Relaxed structures: GaB3P4

In GaB3P4, a fraction x of the P atoms was replaced by Sb. Every composition used one cell of 8 atoms with 4 of these sites, and the atoms and the lattice relaxed.

GaB3Sb4 (P-43m), relaxed in PBEsol (VASP):
{"group": "P-43m", "cell": {"a": 5.459}, "sites": [["B", "3d", 0, 0, 0.5], ["Ga", "1b", 0.5, 0.5, 0.5], ["Sb", "4e", 0.2352, 0.2352, 0.2352]]}
